Relaxed structures: AuAg

Films of AuAg with (110) faces were cut to different thicknesses. Each has the bulk's composition, and bare surfaces. Indices refer to the conventional cell of the ordered crystal (P4/mmm). On the cubic axes of the simpler crystal in which Ag and Au aren't told apart, (110) is of the type {100}. The in-plane lattice was held at the bulk's, and all atoms relaxed.

The (110) surface of AuAg (P4/mmm), 6.2 Å film, relaxed in PBE (Quantum ESPRESSO):
6
Lattice="4.2088 0 0 0 4.1142 0 0 0 17.1152" pbc="T T F"
Ag 2.104 0 6.476
Au 0 2.057 6.566
Au 0 0 8.558
Ag 2.104 2.057 8.558
Au 0 2.057 10.549
Ag 2.104 0 10.639

The (110) surface of AuAg (P4/mmm), 8.2 Å film, relaxed in PBE (Quantum ESPRESSO):
8
Lattice="4.2088 0 0 0 4.1142 0 0 0 19.1728" pbc="T T F"
Ag 2.104 0 6.48
Au 0 2.057 6.582
Au 0 0 8.551
Ag 2.104 2.057 8.561
Ag 2.104 0 10.612
Au 0 2.057 10.622
Au 0 0 12.591
Ag 2.104 2.057 12.693

The (110) surface of AuAg (P4/mmm), 12.3 Å film, relaxed in PBE (Quantum ESPRESSO):
12
Lattice="4.2088 0 0 0 4.1142 0 0 0 23.288" pbc="T T F"
Ag 2.104 0 6.464
Au 0 2.057 6.562
Au 0 0 8.549
Ag 2.104 2.057 8.551
Ag 2.104 0 10.605
Au 0 2.057 10.624
Au 0 0 12.664
Ag 2.104 2.057 12.683
Ag 2.104 0 14.737
Au 0 2.057 14.739
Au 0 0 16.726
Ag 2.104 2.057 16.824
